Relaxed structures from a DFT study of Mo on Ge's site in GeO2 (P42/mnm)

They can include metastable forms and reference structures, such as a clean host or a free molecule. Learned potentials proposed many of the starting structures, and made any amorphous part.

A periodic cell (Ge31MoO64, net moment 2 μB), relaxed in HSE06:
96
Lattice="0 8.8233 -5.7402 8.8233 0 -5.7402 -8.8233 0 -5.7402" pbc="T T T"
O 0.886 7.937 -15.68
O -1.361 7.465 -14.345
O 0.851 3.55 -12.917
O -0.855 5.263 -12.914
Ge -2.206 6.619 -12.913
Ge 2.212 6.612 -12.912
O -3.562 7.97 -12.914
O 0.857 7.966 -12.896
O 5.273 7.973 -12.917
O -1.346 3.046 -11.482
Ge -0.002 4.408 -11.482
O -3.062 5.763 -11.482
O 1.357 5.755 -11.481
O -5.779 7.479 -11.482
O -1.355 7.471 -11.482
O 3.068 7.467 -11.482
Ge -2.206 6.619 -10.051
Ge 2.211 6.612 -10.051
O 0.857 7.967 -10.067
Ge -2.217 2.217 -10.032
Ge 2.228 2.229 -10.034
O 0.851 3.55 -10.047
O -3.56 3.56 -10.049
O 5.262 3.561 -10.047
O -5.265 5.265 -10.049
O -0.855 5.263 -10.05
O 3.56 5.264 -10.046
Ge -6.608 6.609 -10.031
Ge 6.594 6.596 -10.034
O -3.562 7.97 -10.049
O 5.274 7.973 -10.047
O -0.886 0.887 -9.942
Ge 0 0 -8.568
O -3.084 1.368 -8.598
O 1.36 1.361 -8.604
O 5.739 1.369 -8.626
O -5.757 3.068 -8.621
O -1.368 3.084 -8.598
O 3.067 3.068 -8.603
O 7.455 3.085 -8.626
Ge -4.412 4.413 -8.61
Ge -0.001 4.413 -8.612
Ge 4.411 4.413 -8.613
O -7.456 5.74 -8.597
O 1.367 5.741 -8.625
O -3.068 5.757 -8.621
O 5.756 5.757 -8.603
O -5.74 7.457 -8.597
O -1.361 7.464 -8.619
O 3.082 7.457 -8.625
O 0.885 7.938 -7.282
O -5.275 0.853 -7.177
O -0.858 0.859 -7.156
O 3.561 0.856 -7.174
Ge -6.596 2.23 -7.19
Ge -2.213 2.213 -7.172
Ge 2.205 2.206 -7.173
Ge 6.607 2.217 -7.192
O -3.561 3.561 -7.177
O 0.854 3.562 -7.174
O 5.263 3.56 -7.174
O -5.263 5.264 -7.177
O -0.852 5.276 -7.177
O 3.559 5.265 -7.174
Ge -2.229 6.596 -7.19
Ge 2.215 6.608 -7.191
Ge -4.417 0 -5.742
Ge -0.001 0.001 -5.742
Ge 4.415 0.002 -5.742
O 5.778 1.346 -5.742
O -7.435 1.39 -5.742
O -3.069 1.358 -5.742
O 1.353 1.355 -5.742
O -5.749 3.076 -5.742
O -1.358 3.07 -5.742
O 3.061 3.063 -5.742
Ge -4.412 4.413 -5.742
Ge 0 4.417 -5.742
Ge 4.411 4.413 -5.742
O -3.075 5.749 -5.742
O 1.345 5.779 -5.741
O -1.39 7.435 -5.742
O -5.275 0.853 -4.307
O -0.858 0.859 -4.328
O 3.561 0.856 -4.309
Ge -2.213 2.213 -4.311
Ge 2.205 2.206 -4.311
O 0.854 3.562 -4.309
O -0.852 5.275 -4.307
Ge -4.412 0.001 -2.872
Ge -0.001 0.002 -2.915
Ge 4.411 0.001 -2.872
O 1.36 1.361 -2.879
Ge -0.001 4.413 -2.872
O -0.887 0.888 -1.544
Mo -0.001 0.001 -0.002

A periodic cell (Ge31MoO64, charge -1, net moment 3 μB), relaxed in HSE06:
96
Lattice="0 8.8233 -5.7402 8.8233 0 -5.7402 -8.8233 0 -5.7402" pbc="T T T"
O 0.9 7.924 -15.628
O -1.368 7.457 -14.338
O 0.851 3.561 -12.921
O -0.857 5.263 -12.911
Ge -2.207 6.618 -12.915
Ge 2.212 6.612 -12.913
O -3.562 7.967 -12.911
O 0.858 7.966 -12.889
O 5.263 7.973 -12.921
O -1.346 3.047 -11.482
Ge -0.003 4.401 -11.482
O -3.063 5.762 -11.482
O 1.357 5.755 -11.481
O -5.778 7.479 -11.482
O -1.356 7.469 -11.482
O 3.069 7.467 -11.482
Ge -4.424 8.822 -11.482
O -3.557 3.557 -10.051
O -5.268 5.268 -10.051
O -0.858 5.263 -10.052
Ge 2.212 6.612 -10.05
O -3.562 7.968 -10.052
O 0.857 7.967 -10.074
Ge -2.2 2.2 -10.028
Ge 2.226 2.228 -10.046
O 0.851 3.56 -10.042
O 5.263 3.56 -10.043
O 3.559 5.265 -10.043
Ge -6.625 6.625 -10.028
Ge -2.208 6.617 -10.049
Ge 6.596 6.598 -10.045
O 5.263 7.973 -10.042
O -0.901 0.901 -9.887
Ge -0.001 0.001 -8.576
O -3.096 1.375 -8.591
O 1.367 1.369 -8.598
O 5.728 1.375 -8.632
O -5.755 3.07 -8.617
O -1.375 3.096 -8.591
O 3.068 3.07 -8.607
O 7.449 3.096 -8.632
Ge -4.412 4.413 -8.614
Ge -0.001 4.413 -8.612
Ge 4.411 4.413 -8.61
O -7.45 5.729 -8.591
O 1.373 5.729 -8.632
O -3.07 5.755 -8.617
O 5.754 5.755 -8.606
O -5.729 7.451 -8.591
O -1.368 7.457 -8.626
O 3.095 7.451 -8.632
O 0.9 7.924 -7.336
O -5.265 0.853 -7.182
O 3.561 0.858 -7.171
Ge -6.597 2.228 -7.178
Ge -2.213 2.213 -7.172
Ge 2.206 2.208 -7.175
Ge 6.624 2.2 -7.196
O -3.56 3.561 -7.181
O 0.856 3.562 -7.171
O 5.266 3.557 -7.172
O -5.264 5.265 -7.181
O -0.852 5.265 -7.182
O 3.556 5.268 -7.173
Ge -2.227 6.598 -7.178
Ge 2.198 6.625 -7.196
O -0.859 0.859 -7.149
Ge -0.001 0.001 -5.742
Ge 4.423 0.003 -5.742
O 5.777 1.346 -5.742
O -7.386 1.439 -5.742
O -3.07 1.359 -5.741
O 1.355 1.357 -5.742
O -5.727 3.098 -5.742
O -1.358 3.071 -5.742
O 3.062 3.063 -5.742
Ge -4.412 4.413 -5.742
Ge 0.001 4.424 -5.742
Ge 4.411 4.413 -5.742
O -3.097 5.728 -5.742
O 1.345 5.779 -5.742
O -1.439 7.386 -5.741
O -5.264 0.853 -4.302
O -0.858 0.859 -4.334
O 3.561 0.858 -4.312
Ge -2.213 2.213 -4.31
Ge 2.206 2.208 -4.308
O 0.856 3.562 -4.312
O -0.852 5.265 -4.302
Ge -4.412 0.001 -2.871
Ge -0.001 0.001 -2.906
Ge 4.411 0.001 -2.871
O 1.367 1.369 -2.886
Ge 0 4.413 -2.871
O -0.901 0.901 -1.596
Mo -0.001 0.001 -0.003

A periodic cell (Ge31MoO64, charge +2), relaxed in DD-RSH-CAM:
96
Lattice="0 8.8233 -5.7402 8.8233 0 -5.7402 -8.8233 0 -5.7402" pbc="T T T"
O 0.856 7.967 -15.802
O -1.338 7.487 -14.366
O 0.852 3.549 -12.913
O -0.845 5.268 -12.919
Ge -2.201 6.624 -12.908
Ge 2.214 6.61 -12.915
O -3.557 7.98 -12.919
O 0.856 7.968 -12.905
O 5.275 7.972 -12.914
O -1.367 3.061 -11.482
Ge 0.006 4.422 -11.482
O -3.056 5.768 -11.482
O 1.362 5.763 -11.482
O -5.764 7.458 -11.482
O -1.351 7.474 -11.482
O 3.061 7.462 -11.482
Ge 4.402 8.818 -11.482
O -0.858 0.858 -10.062
O 0.852 3.548 -10.05
Ge -2.201 6.623 -10.056
O 0.855 7.968 -10.058
Ge 2.237 2.239 -10.023
Ge -2.274 2.274 -10.044
O -3.577 3.577 -10.044
O 5.258 3.565 -10.046
O -5.246 5.247 -10.045
O -0.844 5.268 -10.045
O 3.564 5.261 -10.046
Ge -6.55 6.55 -10.044
Ge 2.214 6.61 -10.049
Ge 6.585 6.587 -10.023
O -3.557 7.98 -10.044
O 5.275 7.972 -10.05
O 1.337 1.338 -8.626
O -3.057 1.362 -8.619
O 5.766 1.363 -8.605
O -5.768 3.057 -8.627
O -1.362 3.058 -8.619
O 3.055 3.057 -8.597
O 7.461 3.058 -8.605
Ge -4.412 4.413 -8.598
Ge -0.001 4.412 -8.612
Ge 4.412 4.413 -8.625
O -7.462 5.768 -8.619
O -3.056 5.768 -8.627
O 1.361 5.767 -8.604
O 5.768 5.769 -8.597
O -5.768 7.463 -8.619
O -1.339 7.486 -8.598
O 3.056 7.463 -8.604
Ge -0.002 0.002 -8.533
O 3.556 0.846 -7.179
O -5.276 0.853 -7.173
O -0.857 0.858 -7.164
Ge -6.586 2.24 -7.201
Ge -2.216 2.216 -7.175
Ge 2.2 2.202 -7.168
Ge 6.551 2.273 -7.179
O -3.565 3.565 -7.177
O 0.843 3.557 -7.179
O 5.246 3.577 -7.179
O 3.577 5.248 -7.179
O -5.26 5.26 -7.177
O -0.852 5.277 -7.174
Ge -2.238 6.587 -7.2
Ge 2.273 6.551 -7.179
O 0.856 7.968 -7.162
Ge -4.403 0.007 -5.742
Ge -0.001 0.001 -5.741
O -7.468 1.356 -5.742
O -3.062 1.363 -5.742
O 1.35 1.351 -5.742
O 5.763 1.368 -5.742
O -5.769 3.057 -5.742
O -1.363 3.063 -5.742
O 3.056 3.057 -5.742
Ge -4.412 4.413 -5.742
Ge -0.007 4.403 -5.742
Ge 4.412 4.412 -5.742
O -3.056 5.769 -5.742
O 1.367 5.764 -5.742
O -1.357 7.469 -5.742
O 3.556 0.845 -4.304
O -5.276 0.854 -4.31
O -0.857 0.858 -4.319
Ge -2.216 2.216 -4.309
Ge 2.2 2.202 -4.316
O 0.844 3.557 -4.304
O -0.853 5.277 -4.31
Ge -4.412 0.001 -2.872
Ge -0.002 0.003 -2.948
Ge 4.411 0.001 -2.871
O 1.338 1.339 -2.858
Ge -0.001 4.412 -2.872
O -0.857 0.858 -1.423
Mo 0.002 0 0

A periodic cell (Ge31MoO64, charge +1, net moment 1 μB), relaxed in DD-RSH-CAM:
96
Lattice="0 8.8233 -5.7402 8.8233 0 -5.7402 -8.8233 0 -5.7402" pbc="T T T"
O 0.861 7.962 -15.721
O -1.358 7.466 -14.346
O 0.854 3.547 -12.914
O -0.848 5.258 -12.914
Ge -2.204 6.619 -12.907
Ge 2.214 6.61 -12.911
O -3.566 7.975 -12.914
O 0.855 7.969 -12.897
O 5.277 7.97 -12.914
O -1.348 3.041 -11.48
Ge 0.004 4.412 -11.48
O -3.057 5.765 -11.48
O 1.362 5.759 -11.481
O -5.783 7.476 -11.481
O -1.355 7.468 -11.48
O 3.065 7.462 -11.481
Ge 4.412 8.82 -11.481
Ge -2.204 6.619 -10.054
O 0.855 7.969 -10.064
O -0.86 0.861 -9.981
Ge -2.234 2.235 -10.036
Ge 2.235 2.235 -10.02
O 0.853 3.547 -10.047
O -3.565 3.566 -10.047
O 5.259 3.565 -10.046
O -5.257 5.259 -10.048
O -0.848 5.258 -10.047
O 3.565 5.259 -10.046
Ge -6.588 6.589 -10.036
Ge 2.214 6.61 -10.05
Ge 6.59 6.589 -10.02
O -3.566 7.975 -10.047
O 5.277 7.97 -10.047
O -3.065 1.363 -8.605
O 1.358 1.358 -8.605
O 5.758 1.363 -8.615
O -5.759 3.064 -8.625
O -1.363 3.066 -8.605
O 3.064 3.065 -8.596
O 7.461 3.066 -8.615
Ge -4.411 4.412 -8.607
Ge 0.001 4.412 -8.61
Ge 4.412 4.412 -8.614
O -7.46 5.758 -8.605
O -3.063 5.76 -8.624
O 1.364 5.758 -8.616
O 5.76 5.76 -8.596
O -5.757 7.461 -8.605
O -1.357 7.466 -8.615
O 3.066 7.461 -8.616
Ge 0 0 -8.547
O 3.567 0.849 -7.174
O -5.276 0.854 -7.174
O -0.854 0.856 -7.157
Ge -6.588 2.235 -7.201
Ge -2.213 2.214 -7.171
Ge 2.205 2.205 -7.168
Ge 6.589 2.235 -7.185
O -3.564 3.565 -7.175
O 0.849 3.566 -7.174
O 5.258 3.566 -7.173
O -5.258 5.259 -7.175
O -0.852 5.277 -7.174
O 3.566 5.258 -7.173
Ge -2.234 6.589 -7.201
Ge 2.235 6.589 -7.185
O 0.861 7.963 -7.24
Ge -4.411 0.004 -5.74
Ge 0 0 -5.74
O 5.784 1.348 -5.74
O -7.463 1.359 -5.74
O -3.064 1.362 -5.74
O 1.356 1.356 -5.74
O -5.766 3.057 -5.74
O -1.361 3.065 -5.74
O 3.058 3.058 -5.74
Ge -4.411 4.412 -5.74
Ge -0.003 4.412 -5.74
Ge 4.412 4.412 -5.74
O -3.056 5.767 -5.74
O 1.349 5.783 -5.74
O -1.359 7.465 -5.74
O 3.567 0.849 -4.307
O -5.276 0.854 -4.307
O -0.854 0.855 -4.324
Ge -2.213 2.214 -4.31
Ge 2.205 2.205 -4.313
O 0.849 3.566 -4.307
O -0.853 5.277 -4.307
Ge -4.411 0.001 -2.87
Ge 0.001 0 -2.934
Ge 4.412 0 -2.87
O 1.358 1.358 -2.875
Ge 0 4.412 -2.87
O -0.86 0.861 -1.5
Mo 0.001 0 0

A periodic cell (Ge31MoO64, net moment 2 μB), relaxed in DD-RSH-CAM:
96
Lattice="0 8.8233 -5.7402 8.8233 0 -5.7402 -8.8233 0 -5.7402" pbc="T T T"
O 0.883 7.941 -15.675
O -1.365 7.46 -14.343
O 0.849 3.555 -12.917
O -0.852 5.259 -12.914
Ge -2.206 6.619 -12.912
Ge 2.212 6.612 -12.912
O -3.566 7.973 -12.914
O 0.853 7.97 -12.895
O 5.269 7.974 -12.917
O -1.348 3.042 -11.482
Ge -0.001 4.408 -11.482
O -3.059 5.766 -11.482
O 1.36 5.759 -11.481
O -5.783 7.477 -11.482
O -1.359 7.466 -11.482
O 3.064 7.464 -11.482
Ge -2.206 6.619 -10.051
Ge 2.212 6.612 -10.051
O 0.853 7.971 -10.068
Ge -2.216 2.216 -10.031
Ge 2.228 2.229 -10.034
O -3.562 3.563 -10.049
O 0.849 3.555 -10.046
O 5.259 3.565 -10.046
O -5.262 5.263 -10.049
O -0.852 5.259 -10.05
O 3.563 5.261 -10.046
Ge -6.609 6.61 -10.03
Ge 6.594 6.596 -10.034
O -3.566 7.973 -10.05
O 5.269 7.974 -10.046
O -0.883 0.884 -9.937
Ge 0 0 -8.566
O -3.079 1.37 -8.598
O 1.364 1.365 -8.603
O 5.744 1.371 -8.626
O -5.76 3.066 -8.62
O -1.37 3.08 -8.598
O 3.064 3.066 -8.604
O 7.453 3.08 -8.626
Ge -4.412 4.413 -8.61
Ge -0.001 4.413 -8.612
Ge 4.411 4.413 -8.613
O -7.454 5.745 -8.597
O 1.369 5.745 -8.626
O -3.065 5.76 -8.62
O 5.758 5.76 -8.603
O -5.745 7.455 -8.597
O -1.365 7.46 -8.621
O 3.078 7.455 -8.626
O 0.882 7.941 -7.286
O -5.27 0.851 -7.177
O -0.854 0.855 -7.156
O 3.565 0.853 -7.174
Ge -6.596 2.23 -7.189
Ge -2.213 2.213 -7.172
Ge 2.205 2.207 -7.172
Ge 6.608 2.216 -7.193
O -3.564 3.564 -7.177
O 0.851 3.566 -7.174
O 5.261 3.563 -7.174
O -5.26 5.261 -7.177
O -0.85 5.271 -7.177
O 3.561 5.263 -7.174
Ge -2.229 6.596 -7.189
Ge 2.214 6.609 -7.193
Ge -4.417 0.001 -5.742
Ge -0.001 0.001 -5.742
Ge 4.416 0.002 -5.742
O 5.782 1.348 -5.742
O -7.431 1.394 -5.742
O -3.065 1.361 -5.742
O 1.357 1.359 -5.742
O -5.752 3.073 -5.742
O -1.361 3.066 -5.742
O 3.058 3.06 -5.742
Ge -4.412 4.413 -5.742
Ge 0 4.417 -5.742
Ge 4.411 4.413 -5.742
O -3.073 5.752 -5.742
O 1.347 5.783 -5.741
O -1.394 7.431 -5.742
O -5.27 0.851 -4.306
O -0.855 0.855 -4.328
O 3.565 0.853 -4.31
Ge -2.213 2.213 -4.311
Ge 2.205 2.207 -4.311
O 0.851 3.566 -4.309
O -0.851 5.271 -4.306
Ge -4.412 0.001 -2.872
Ge -0.001 0.002 -2.917
Ge 4.411 0.001 -2.872
O 1.364 1.365 -2.88
Ge -0.001 4.413 -2.872
O -0.884 0.885 -1.548
Mo -0.001 0.001 -0.002

A periodic cell (Ge31MoO64, charge -1, net moment 3 μB), relaxed in DD-RSH-CAM:
96
Lattice="0 8.8233 -5.7402 8.8233 0 -5.7402 -8.8233 0 -5.7402" pbc="T T T"
O 0.896 7.928 -15.624
O -1.374 7.451 -14.34
O 0.849 3.564 -12.921
O -0.856 5.258 -12.911
Ge -2.207 6.618 -12.915
Ge 2.212 6.611 -12.912
O -3.567 7.969 -12.911
O 0.853 7.971 -12.888
O 5.26 7.975 -12.921
O -1.345 3.038 -11.482
Ge -0.003 4.401 -11.482
O -3.06 5.765 -11.482
O 1.36 5.758 -11.482
O -5.787 7.48 -11.482
O -1.361 7.464 -11.482
O 3.066 7.464 -11.482
Ge -4.424 8.822 -11.482
O -3.559 3.56 -10.051
O -5.265 5.266 -10.051
O -0.856 5.258 -10.052
Ge 2.213 6.611 -10.052
O -3.567 7.969 -10.052
O 0.854 7.97 -10.075
Ge -2.197 2.197 -10.024
Ge 2.23 2.232 -10.045
O 0.849 3.564 -10.042
O 5.261 3.563 -10.042
O 3.561 5.263 -10.042
Ge -6.628 6.628 -10.024
Ge -2.207 6.618 -10.048
Ge 6.592 6.593 -10.045
O 5.26 7.975 -10.042
O -0.897 0.898 -9.884
Ge -0.001 0.001 -8.573
O -3.09 1.375 -8.59
O 1.372 1.374 -8.599
O 5.733 1.375 -8.633
O -5.757 3.068 -8.618
O -1.375 3.091 -8.59
O 3.067 3.068 -8.605
O 7.449 3.091 -8.633
Ge -4.412 4.413 -8.613
Ge 0 4.413 -8.612
Ge 4.411 4.413 -8.61
O -7.45 5.735 -8.59
O 1.374 5.735 -8.633
O -3.068 5.757 -8.618
O 5.755 5.757 -8.605
O -5.734 7.45 -8.59
O -1.373 7.451 -8.624
O 3.089 7.45 -8.633
O 0.896 7.928 -7.34
O -5.261 0.85 -7.181
O 3.566 0.856 -7.171
Ge -6.593 2.232 -7.178
Ge -2.214 2.214 -7.171
Ge 2.206 2.208 -7.175
Ge 6.627 2.197 -7.199
O -3.562 3.563 -7.182
O 0.855 3.568 -7.171
O 5.264 3.56 -7.172
O -5.262 5.263 -7.182
O -0.85 5.261 -7.181
O 3.558 5.266 -7.173
Ge -2.232 6.593 -7.178
Ge 2.195 6.628 -7.199
O -0.854 0.855 -7.148
Ge -0.001 0.001 -5.741
Ge 4.422 0.003 -5.742
O 5.786 1.346 -5.742
O -7.378 1.447 -5.742
O -3.067 1.361 -5.742
O 1.36 1.361 -5.742
O -5.726 3.099 -5.742
O -1.361 3.067 -5.742
O 3.059 3.06 -5.742
Ge -4.412 4.413 -5.742
Ge 0.002 4.424 -5.742
Ge 4.411 4.413 -5.742
O -3.098 5.727 -5.742
O 1.344 5.787 -5.742
O -1.446 7.379 -5.742
O -5.261 0.851 -4.302
O -0.855 0.855 -4.335
O 3.566 0.856 -4.312
Ge -2.214 2.214 -4.312
Ge 2.206 2.208 -4.308
O 0.855 3.568 -4.312
O -0.85 5.261 -4.302
Ge -4.412 0.001 -2.872
Ge -0.001 0.001 -2.911
Ge 4.411 0.001 -2.872
O 1.372 1.374 -2.884
Ge -0.001 4.413 -2.872
O -0.897 0.897 -1.599
Mo -0.001 0.001 -0.001
